Relaxed structures: Al2O3

Films of Al2O3 with (100) faces were cut to different thicknesses. Each has the bulk's composition, and bare surfaces. The in-plane lattice was held at the bulk's, and all atoms relaxed.

The (100) surface of Al2O3 (C2/m), 5.8 Å film, relaxed in PBEsol (GPAW):
10
Lattice="2.9303 0 0 0 5.6554 0 0 0 16.9854" pbc="T T F"
O 1.465 1.636 6.53
O 1.465 4.072 6.53
Al 0 2.854 6.818
Al 1.465 0.027 7.316
O 0 0.027 8.324
O 0 2.854 8.662
Al 1.465 2.854 9.669
Al 0 0.027 10.167
O 1.465 1.245 10.455
O 1.465 4.464 10.455

The (100) surface of Al2O3 (C2/m), 17.3 Å film, relaxed in PBEsol (GPAW):
30
Lattice="2.9303 0 0 0 5.6554 0 0 0 28.4866" pbc="T T F"
O 1.465 4.08 6.536
O 1.465 1.625 6.56
Al 0 2.856 6.8
Al 1.465 0.019 7.379
O 0 0.002 8.4
O 0 2.88 8.63
Al 1.465 2.842 9.608
Al 0 0.09 10.293
O 1.465 1.265 10.39
O 1.465 4.408 10.49
O 0 5.573 12.259
O 0 3.039 12.364
Al 1.465 4.236 12.435
Al 0 1.47 13.186
O 1.465 1.423 14.18
O 1.465 4.339 14.307
Al 0 4.292 15.301
Al 1.465 1.527 16.052
O 0 2.723 16.123
O 0 0.189 16.227
O 1.465 1.354 17.997
O 1.465 4.497 18.096
Al 0 0.017 18.193
Al 1.465 2.921 18.878
O 0 2.882 19.856
O 0 0.105 20.086
Al 1.465 0.088 21.107
Al 0 2.906 21.687
O 1.465 4.138 21.926
O 1.465 1.682 21.951
